Relaxed structures: NiAgCu4

In NiAgCu4, every Ni atom was replaced by Co, Ir or Pt. Each began in the structure of NiAgCu4, and the atoms and the lattice relaxed within its symmetry.

PtAgCu4 (Pm), held on the lattice of NiAgCu4, relaxed in PBEsol (VASP):
{"group": "Pm", "cell": {"a": 4.413, "b": 2.624, "c": 6.277, "beta": 92.28}, "sites": [["Ag", "1a", 0.6875, 0, 0.332], ["Cu", "1a", 0.0034, 0, 0.0017], ["Cu", "1b", 0.1823, 0.5, 0.3197], ["Cu", "1b", 0.4982, 0.5, 0.9964], ["Cu", "1b", 0.8176, 0.5, 0.6842], ["Pt", "1a", 0.3109, 0, 0.6659]]}
